Relaxed structures: InAlB2N4

One point defect at a time was put into InAlB2N4: B vacancy; N vacancy (next to 1 Al, 2 B and 1 In); Al vacancy. The perfect cell has 32 atoms. Its lattice was held, and the atoms relaxed.

A neutral B vacancy in InAlB2N4 (Pmm2), 32-atom cell, spin-polarized, relaxed in r2SCAN (VASP):
31
Lattice="-5.7296 0 -4.357 5.7296 0 -4.357 0 -5.787 -4.357" pbc="T T T"
Al -1.468 -5.739 -10.892
Al 1.468 -5.739 -10.892
N -1.393 -4.458 -9.543
N 1.393 -4.458 -9.543
B -2.804 -4.432 -8.722
B 2.804 -4.432 -8.722
B 0 -1.416 -8.707
B 0 -4.322 -8.642
N -2.79 -2.877 -8.025
N 2.79 -2.877 -8.025
N 0 -2.79 -7.997
N -2.855 -5.765 -7.752
N 2.855 -5.765 -7.752
N 0 -0.111 -7.696
N 0 -5.293 -7.5
In -4.304 -2.87 -6.596
In 4.304 -2.87 -6.596
Al -1.433 -5.769 -6.526
Al 1.433 -5.769 -6.526
In -1.38 -2.95 -6.429
In 1.38 -2.95 -6.429
N -1.974 -1.278 -5.418
N 1.974 -1.278 -5.418
N -4.427 -1.323 -5.212
N 4.427 -1.323 -5.212
N -1.555 -4.536 -5.145
N 1.555 -4.536 -5.145
B -3.057 -1.402 -4.412
B 3.057 -1.402 -4.412
B 0 -4.581 -4.253
N 0 -3.226 -3.706

A neutral B vacancy in InAlB2N4 (Pmm2), 32-atom cell, spin-polarized, relaxed in PBEsol (VASP) (doubtful):
31
Lattice="-5.7124 0 -4.3621 5.7124 0 -4.3621 0 -5.7573 -4.3621" pbc="T T T"
Al -1.459 -5.729 -10.901
Al 1.459 -5.729 -10.901
N -1.386 -4.426 -9.551
N 1.386 -4.426 -9.551
B -2.79 -4.404 -8.724
B 2.79 -4.404 -8.724
B 0 -4.285 -8.667
B 0 -1.401 -8.717
N -2.759 -2.881 -8.047
N 2.759 -2.881 -8.047
N 0 -2.779 -8.017
N -2.853 -5.725 -7.78
N 2.853 -5.725 -7.78
N 0 -0.128 -7.721
N 0 -5.248 -7.513
In -4.278 -2.849 -6.616
In 4.278 -2.849 -6.616
Al -1.442 -5.745 -6.546
Al 1.442 -5.745 -6.546
In -1.374 -2.92 -6.42
In 1.374 -2.92 -6.42
N -1.94 -1.274 -5.403
N 1.94 -1.274 -5.403
N -4.417 -1.318 -5.211
N 4.417 -1.318 -5.211
N -1.532 -4.515 -5.137
N 1.532 -4.515 -5.137
B -3.029 -1.389 -4.425
B 3.029 -1.389 -4.425
B 0 -4.569 -4.262
N 0 -3.224 -3.685

A neutral N vacancy (next to 1 Al, 2 B and 1 In) in InAlB2N4 (Pmm2), 32-atom cell, relaxed in r2SCAN (VASP):
31
Lattice="-5.7296 0 -4.357 5.7296 0 -4.357 0 -5.787 -4.357" pbc="T T T"
N 1.383 -4.404 -9.637
N -1.534 -4.425 -9.542
B -2.921 -4.031 -8.945
B 2.928 -4.435 -8.715
B -0.053 -4.251 -8.718
B -0.462 -1.295 -8.546
N -2.949 -2.834 -8.09
N -0.011 -2.613 -8.144
N 2.938 -3.024 -8.041
N 2.83 -5.779 -7.74
N -0.081 -0.017 -7.736
N -0.066 -5.108 -7.517
Al 1.358 -5.771 -6.612
In -1.513 -2.978 -6.586
In 1.419 -2.95 -6.646
Al -1.446 -5.773 -6.523
In 4.455 -2.844 -6.517
Al 1.415 -0.026 -6.545
Al -1.509 -0.028 -6.409
In -4.257 -2.491 -6.202
N 1.509 -4.57 -5.178
N -1.473 -4.502 -5.189
N 1.369 -1.362 -5.193
N 4.129 -1.266 -5.166
N -1.217 -1.386 -5.093
B 0.106 -1.892 -4.596
B 2.75 -1.404 -4.368
B -0.011 -4.446 -4.337
B -2.443 -1.609 -4.124
N 0.099 -3.069 -3.717
N -2.85 -0.525 -3.232

A neutral N vacancy (next to 1 Al, 2 B and 1 In) in InAlB2N4 (Pmm2), 32-atom cell, relaxed in PBEsol (VASP):
31
Lattice="-5.7124 0 -4.3621 5.7124 0 -4.3621 0 -5.7573 -4.3621" pbc="T T T"
N 1.398 -4.38 -9.637
N -1.521 -4.404 -9.544
B -2.908 -4.024 -8.935
B 2.898 -4.413 -8.737
B -0.05 -4.204 -8.729
B -0.446 -1.294 -8.579
N 0.001 -2.617 -8.174
N 2.913 -3.006 -8.06
N -2.935 -2.817 -8.086
N 2.818 -5.752 -7.765
N -0.079 -0.022 -7.759
N -0.061 -5.08 -7.533
Al 1.354 -5.747 -6.609
In -1.49 -2.96 -6.591
In 1.411 -2.937 -6.642
Al 1.41 -0.023 -6.555
Al -1.441 -5.741 -6.537
In 4.416 -2.835 -6.53
Al -1.507 -0.034 -6.424
In -4.244 -2.488 -6.224
N -1.461 -4.475 -5.185
N 1.494 -4.545 -5.166
N 1.371 -1.355 -5.19
N 4.11 -1.265 -5.176
N -1.215 -1.378 -5.089
B 0.106 -1.876 -4.585
B 2.743 -1.386 -4.365
B -0.011 -4.431 -4.342
B -2.443 -1.598 -4.139
N 0.101 -3.053 -3.697
N -2.848 -0.502 -3.258

A neutral Al vacancy in InAlB2N4 (Pmm2), 32-atom cell, spin-polarized, relaxed in r2SCAN (VASP):
{"group": "Fmm2", "cell": {"a": 11.459, "b": 11.574, "c": 8.714}, "sites": [["Al", "4a", 0, 0, 0.8762], ["Al", "8d", 0.2309, 0, 0.3794], ["B", "16e", 0.1211, 0.1226, 0.1147], ["B", "16e", 0.1305, 0.113, 0.6371], ["In", "8b", 0.25, 0.25, 0.3715], ["In", "8c", 0, 0.2117, 0.3792], ["N", "8c", 0, 0.0707, 0.5512], ["N", "8c", 0, 0.1253, 0.0124], ["N", "8d", 0.12, 0, 0.215], ["N", "8d", 0.1368, 0, 0.752], ["N", "16e", 0.1208, 0.2486, 0.7015], ["N", "16e", 0.2441, 0.1139, 0.528]]}

A neutral Al vacancy in InAlB2N4 (Pmm2), 32-atom cell, spin-polarized, relaxed in PBEsol (VASP):
{"group": "Fmm2", "cell": {"a": 11.425, "b": 11.515, "c": 8.724}, "sites": [["Al", "4a", 0, 0, 0.8761], ["Al", "8d", 0.2298, 0, 0.3792], ["B", "16e", 0.1214, 0.123, 0.1146], ["B", "16e", 0.1307, 0.1132, 0.6375], ["In", "8b", 0.25, 0.25, 0.3712], ["In", "8c", 0, 0.2105, 0.379], ["N", "8c", 0, 0.0684, 0.5517], ["N", "8c", 0, 0.1263, 0.013], ["N", "8d", 0.1193, 0, 0.2137], ["N", "8d", 0.1372, 0, 0.7509], ["N", "16e", 0.1207, 0.2481, 0.7011], ["N", "16e", 0.2448, 0.1143, 0.5291]]}
